Relaxed structures: Al2GeS

In Al2GeS at 4 GPa, every S atom was replaced by Se or Te. Each began in the structure of Al2GeS, and the atoms and the lattice relaxed at 4 GPa within its symmetry.

Al2GeS (I-42d), at 4 GPa, relaxed in r2SCAN (VASP):
{"group": "I-42d", "cell": {"a": 5.46, "c": 11.12}, "sites": [["Al", "8d", 0.2493, 0.75, 0.625], ["Ge", "4a", 0, 0, 0], ["S", "4b", 0, 0, 0.5]]}

Al2GeS (I-42d), at 4 GPa, relaxed in AM05 (Quantum ESPRESSO):
{"group": "I-42d", "cell": {"a": 5.46, "c": 11.106}, "sites": [["Al", "8d", 0.2482, 0.75, 0.625], ["Ge", "4a", 0, 0, 0], ["S", "4b", 0, 0, 0.5]]}

Al2GeS (I-42d), at 4 GPa, relaxed in SCAN (GPAW):
{"group": "I-42d", "cell": {"a": 5.466, "c": 11.124}, "sites": [["Al", "8d", 0.2484, 0.75, 0.625], ["Ge", "4a", 0, 0, 0], ["S", "4b", 0, 0, 0.5]]}

Al2GeS (I-42d), at 4 GPa, relaxed in SCAN0 (VASP):
{"group": "I-42d", "cell": {"a": 5.439, "c": 11.082}, "sites": [["Al", "8d", 0.2491, 0.75, 0.625], ["Ge", "4a", 0, 0, 0], ["S", "4b", 0, 0, 0.5]]}

Al2GeSe (I-42d), at 4 GPa, relaxed in r2SCAN (VASP):
{"group": "I-42d", "cell": {"a": 5.611, "c": 11.36}, "sites": [["Al", "8d", 0.2335, 0.75, 0.125], ["Ge", "4a", 0, 0, 0], ["Se", "4b", 0, 0, 0.5]]}

Al2GeSe (I-42d), at 4 GPa, relaxed in PBEsol (GPAW):
{"group": "I-42d", "cell": {"a": 5.617, "c": 11.37}, "sites": [["Al", "8d", 0.2355, 0.75, 0.125], ["Ge", "4a", 0, 0, 0], ["Se", "4b", 0, 0, 0.5]]}

Al2GeSe (I-42d), at 4 GPa, relaxed in AM05 (Quantum ESPRESSO):
{"group": "I-42d", "cell": {"a": 5.611, "c": 11.355}, "sites": [["Al", "8d", 0.234, 0.75, 0.125], ["Ge", "4a", 0, 0, 0], ["Se", "4b", 0, 0, 0.5]]}

Al2GeSe (I-42d), at 4 GPa, relaxed in SCAN0 (VASP):
{"group": "I-42d", "cell": {"a": 5.588, "c": 11.315}, "sites": [["Al", "8d", 0.2341, 0.75, 0.125], ["Ge", "4a", 0, 0, 0], ["Se", "4b", 0, 0, 0.5]]}

Al2GeTe (I-42d), at 4 GPa, relaxed in r2SCAN (VASP):
{"group": "I-42d", "cell": {"a": 5.853, "c": 11.72}, "sites": [["Al", "8d", 0.2078, 0.75, 0.125], ["Ge", "4a", 0, 0, 0], ["Te", "4b", 0, 0, 0.5]]}

Al2GeTe (I-42d), at 4 GPa, relaxed in PBEsol (GPAW):
{"group": "I-42d", "cell": {"a": 5.845, "c": 11.72}, "sites": [["Al", "8d", 0.21, 0.75, 0.125], ["Ge", "4a", 0, 0, 0], ["Te", "4b", 0, 0, 0.5]]}

Al2GeTe (I-42d), at 4 GPa, relaxed in AM05 (Quantum ESPRESSO):
{"group": "I-42d", "cell": {"a": 5.842, "c": 11.711}, "sites": [["Al", "8d", 0.2085, 0.75, 0.125], ["Ge", "4a", 0, 0, 0], ["Te", "4b", 0, 0, 0.5]]}

Al2GeTe (I-42d), at 4 GPa, relaxed in SCAN (GPAW):
{"group": "I-42d", "cell": {"a": 5.85, "c": 11.719}, "sites": [["Al", "8d", 0.2094, 0.75, 0.125], ["Ge", "4a", 0, 0, 0], ["Te", "4b", 0, 0, 0.5]]}

Al2GeTe (I-42d), at 4 GPa, relaxed in HSE06 (VASP):
{"group": "I-42d", "cell": {"a": 5.852, "c": 11.736}, "sites": [["Al", "8d", 0.2092, 0.75, 0.125], ["Ge", "4a", 0, 0, 0], ["Te", "4b", 0, 0, 0.5]]}

Al2GeTe (I-42d), at 4 GPa, relaxed in SCAN0 (VASP):
{"group": "I-42d", "cell": {"a": 5.824, "c": 11.677}, "sites": [["Al", "8d", 0.2086, 0.75, 0.125], ["Ge", "4a", 0, 0, 0], ["Te", "4b", 0, 0, 0.5]]}
